Cd5Hg2Se7 (R3m)

This crystal was modelled from Cd5Zn2Se7 (R3m; itself made from CdSe by substitution) by replacing Zn by Hg.

VASP relaxed the cell in r2SCAN, with PBE PAW potentials (Se, Cd, Hg), a 450 eV cutoff, Gaussian smearing of 0.02 eV. That geometry also served for the hybrid HSE06 (VASP). A copy was also relaxed with PBEsol (VASP).

Computing times, on virtual CPUs of a shared Intel Xeon server
Method | k-points | One run
r2SCAN (VASP) | 7×7×7 | 8.1 min on 16 CPUs
PBEsol (VASP) | 7×7×7 | 2.6 min on 8 CPUs
TASK (VASP) | 7×7×7 | 6.1 min on 12 CPUs
HSE06 (VASP) | 4×4×4 | 70 min on 16 CPUs
One run is the wall time to compute the 14-atom cell from scratch, at fixed geometry with those k-points, plus any analysis of its bands, orbitals and charges, which differs between methods. Semilocal runs correct the energies, forces and stresses of HSE06 (VASP) for a coarse k-mesh, and a single run's time leaves them out.

Spin-orbit coupling is left out of the properties listed below, though the crystal holds Hg. The HSE06 k-mesh is coarse, which can put its gap about 0.05 eV off.

Trigonal, R3m (No. 160, hexagonal axes), with a = 4.354 Å, c = 74.517 Å
Hg 3a (0, 0, 0.5717), 3a (0, 0, 0.1428)
Se 3a (0, 0, 0.3216), 3a (0, 0, 0.6076), 3a (0, 0, 0.8927), 3a (0, 0, 0.1788), 3a (0, 0, 0.4639), 3a (0, 0, 0.7498), 3a (0, 0, 0.0357)
Cd 3a (0, 0, 0.0000), 3a (0, 0, 0.2859), 3a (0, 0, 0.8570), 3a (0, 0, 0.4282), 3a (0, 0, 0.7141)

Cd has 4 Se at 2.66 Å; Hg has 4 Se at 2.67 to 2.68 Å.

Band gap (eV): r2SCAN gives 0.31, HSE06 gives 0.80, PBEsol gives 0.00
Formation energy (eV/atom): r2SCAN gives −0.604, PBEsol gives −0.454
Volume per atom (Å³): r2SCAN gives 29.13, PBEsol gives 28.47
Harmonic-mean electron mass (m_e): r2SCAN gives 0.039
Harmonic-mean hole mass (m_e): r2SCAN gives 0.12

In r2SCAN the valence edge is mainly Se p; the conduction edge is mainly Se s, Hg s and Cd s. mBJ in the program VASP has no result, as it failed a test of convergence.

At 0 K, the machine-learned potential PET-MAD-S 1.6 finds no imaginary vibration in a supercell of 56 atoms.